Relaxed structures: CaCd2Zn5O8

The amount of In in CaCd2Zn5O8 was varied, by putting it in place of one Cd atom (site 1 of 2) in cells of 48 and 32 atoms. In each cell the atoms and the lattice relaxed.

In substituting for Cd (site 1 of 2) in CaCd2Zn5O8 (P3m1), 16.7% In, relaxed in PBEsol:
{"group": "P31m", "cell": {"a": 5.831, "c": 21.918}, "sites": [["Ca", "3c", 0, 0.6661, 0.0029], ["Cd", "2b", "1/3", "2/3", 0.6346], ["Cd", "3c", 0, 0.6672, 0.4914], ["In", "1a", 0, 0, 0.6326], ["O", "1a", 0, 0, 0.2226], ["O", "1a", 0, 0, 0.4508], ["O", "1a", 0, 0, 0.7293], ["O", "1a", 0, 0, 0.9638], ["O", "2b", "1/3", "2/3", 0.2226], ["O", "2b", "1/3", "2/3", 0.4513], ["O", "2b", "1/3", "2/3", 0.7347], ["O", "2b", "1/3", "2/3", 0.963], ["O", "3c", 0, 0.6664, 0.3373], ["O", "3c", 0, 0.6666, 0.1061], ["O", "3c", 0, 0.6683, 0.8489], ["O", "3c", 0, 0.6782, 0.5932], ["Zn", "1a", 0, 0, 0.1331], ["Zn", "1a", 0, 0, 0.3615], ["Zn", "1a", 0, 0, 0.8755], ["Zn", "2b", "1/3", "2/3", 0.1331], ["Zn", "2b", "1/3", "2/3", 0.3618], ["Zn", "2b", "1/3", "2/3", 0.8746], ["Zn", "3c", 0, 0.6641, 0.7599], ["Zn", "3c", 0, 0.6666, 0.2474]]}

In substituting for Cd (site 1 of 2) in CaCd2Zn5O8 (P3m1), 25% In, relaxed in PBEsol:
32
Lattice="3.3648 0 0 -1.6824 2.914 0 0 0 43.9239" pbc="T T T"
Ca 0 1.943 0.038
O 0 1.943 2.323
Zn 1.682 0.971 2.888
O 1.682 0.971 4.863
Zn 0 1.943 5.379
O 0 1.943 7.365
Zn 1.682 0.971 7.871
O 1.682 0.971 9.846
Cd 0 1.943 10.716
O 0 1.943 13.012
In 1.682 0.971 13.928
O 1.682 0.971 16.089
Zn 0 1.943 16.708
O 0 1.943 18.643
Zn 1.682 0.971 19.242
O 1.682 0.971 21.165
Ca 0 1.943 22.056
O 0 1.943 24.297
Zn 1.682 0.971 24.915
O 1.682 0.971 26.862
Zn 0 1.943 27.436
O 0 1.943 29.391
Zn 1.682 0.971 29.96
O 1.682 0.971 31.899
Cd 0 1.943 32.813
O 0 1.943 34.986
Cd 1.682 0.971 35.903
O 1.682 0.971 38.113
Zn 0 1.943 38.656
O 0 1.943 40.627
Zn 1.682 0.971 41.163
O 1.682 0.971 43.116
